Computed properties of Sr4Pt3P (Pmm2)

The starting structure is a calculated one from the Alexandria database (agm006103613).

Our DFT code relaxed the cell in r2SCAN, with our DFT code's soft PAW datasets, plane waves to 500 eV, Gaussian smearing of 0.1 eV. A copy was also relaxed with the hybrid HSE06 (our DFT code), PBEsol (our DFT code) and the machine-learned potential PET-OMat-S.

Computing times, on virtual CPUs of a shared AMD EPYC server
Method | k-points | One run
r2SCAN (our DFT code) | 8×8×3 | 1.9 min on 1 CPU
r2SCAN (VASP) | 8×8×3 | not given
PBEsol (our DFT code) | 8×8×3 | 65 s on 1 CPU
rMS-RPBEl (VASP) | 8×8×3 | not given
r2SCAN+rVV10 (our DFT code) | 8×8×3 | 56 s on 1 CPU
HSE06 (our DFT code) | 7×7×3 | 93 s on 4 CPUs
PET-OMat-S | n/a | under 1 s on 1 CPU
One run is the wall time to compute the 8-atom cell from scratch, at fixed geometry with those k-points, plus any analysis of its bands, orbitals and charges, which differs between methods.

The formation energy's elemental references include orthorhombic P. HSE06 tends to make a metal's bands too wide and its moments too large, so a GGA is often nearer to measurement. The density of states is a broadened average over interpolated bands, and can be 20% or more from the value at the Fermi level itself.

The crystal is orthorhombic (Pmm2). Its primitive cell in extended XYZ format, in Å:
8
Lattice="4.41 0 0 0 4.4228 0 0 0 11.0019" pbc="T T T"
P 2.205 2.211 9.906
Sr 0 0 0.003
Sr 0 2.211 5.445
Sr 2.205 0 7.837
Sr 2.205 2.211 2.394
Pt 0 0 3.068
Pt 0 2.211 8.968
Pt 2.205 0 4.725

At 0 K, PBEsol finds no imaginary vibration at the zone centre.

Formation energy (eV/atom): r2SCAN gives −0.981, HSE06 gives −0.936, PBEsol gives −0.835, PET-OMat-S gives −0.869
Volume per atom (Å³): r2SCAN gives 26.82, HSE06 gives 27.07, PBEsol gives 26.00, PET-OMat-S gives 27.34
Bulk modulus (GPa): r2SCAN gives 51, HSE06 gives 47, PBEsol gives 50, PET-OMat-S gives 47
Density of states at E_F (states/eV per atom): r2SCAN gives 0.26, HSE06 gives 0.28, PBEsol gives 0.30
Shear modulus (GPa): r2SCAN gives 26, HSE06 gives 25, PBEsol gives 25, PET-OMat-S gives 23
Debye temperature from elasticity (K): r2SCAN gives 207, HSE06 gives 201, PBEsol gives 203, PET-OMat-S gives 194

It has no band gap in r2SCAN. It has none in HSE06 either.